Crystal record: SnWMoSe6 (Cm)

SnWMoSe6 was derived from SnWMoS6 (Cm; itself made from WS2 by substitution) by replacing S by Se.

Method
The geometry is from r2SCAN+D3(BJ) (VASP, 450 eV cutoff) under symmetry constraints. Single-point runs followed with the hybrid HSE06+D3(BJ) (VASP) and SOGGA (VASP). Values from rev-vdW-DF2 (VASP) follow a separate relaxation.

Computing times, on virtual CPUs of a shared Intel Xeon server
Method | k-points | One run
r2SCAN+D3(BJ) (VASP) | 9×5×9 | not given
r2SCAN+D3(BJ) (GPAW) | 9×5×9 | 12 min on 8 CPUs
rev-vdW-DF2 (VASP) | 9×5×9 | not given
SOGGA (VASP) | 9×5×9 | not given
HSE06+D3(BJ) (VASP) | 5×3×5 | not given
One run is the wall time to compute the 9-atom cell from scratch, at fixed geometry with those k-points, plus any analysis of its bands, orbitals and charges, which differs between methods.

Spin-orbit coupling is left out of the properties listed below, though the crystal holds W. SOGGA is a GGA for solids, which keeps the gradient expansion to second order. SOGGA typically makes a semiconductor's gap 1.2 eV too narrow. The density of states is a broadened average over interpolated bands, and can be 20% or more from the value at the Fermi level itself.

Structure
data_SnWMoSe6
_symmetry_space_group_name_H-M 'Cm'
_symmetry_Int_Tables_number 8
_cell_length_a 16.614
_cell_length_b 3.44
_cell_length_c 7.491
_cell_angle_alpha 90
_cell_angle_beta 109.21
_cell_angle_gamma 90
loop_
_atom_site_label
_atom_site_fract_x
_atom_site_fract_y
_atom_site_fract_z
Se1 0.3722 0 0.0144
Se2 0.4865 0 0.7237
Se3 0.0709 0 0.3881
Se4 0.1757 0 0.0966
Se5 0.7204 0 0.7064
Se6 0.8378 0 0.4086
Mo1 0.3216 0 0.6461
Sn1 0.9947 0 0.0033
W1 0.6828 0 0.3563

Properties
Property | r2SCAN+D3(BJ) | HSE06+D3(BJ) | rev-vdW-DF2 | SOGGA
Band gap (eV) | 0.13 | 0.47 | 0.00 | 0.00
Formation energy (eV/atom) | −0.403 | n/a | −0.352 | n/a
Volume per atom (Å³) | 22.46 | n/a | 22.59 | n/a
Density of states within 0.4 eV of E_F (states/eV per atom) | n/a | n/a | 0.35 | 0.28